Relaxed structures: GaN

In GaN, one Ga atom in 16 was replaced by Si or Ge. All runs used one cell of 32 atoms, in which the atoms and the lattice relaxed.

Ge substituting for Ga in GaN (F-43m), 1 in 16, relaxed in PBEsol (Quantum ESPRESSO):
{"group": "I-43m", "cell": {"a": 9.028}, "sites": [["Ga", "6b", 0, 0, 0.5], ["Ga", "24g", 0.0018, 0.2507, 0.7493], ["Ge", "2a", 0, 0, 0], ["N", "8c", 0.1216, 0.1216, 0.1216], ["N", "24g", 0.1248, 0.3745, 0.3745]]}
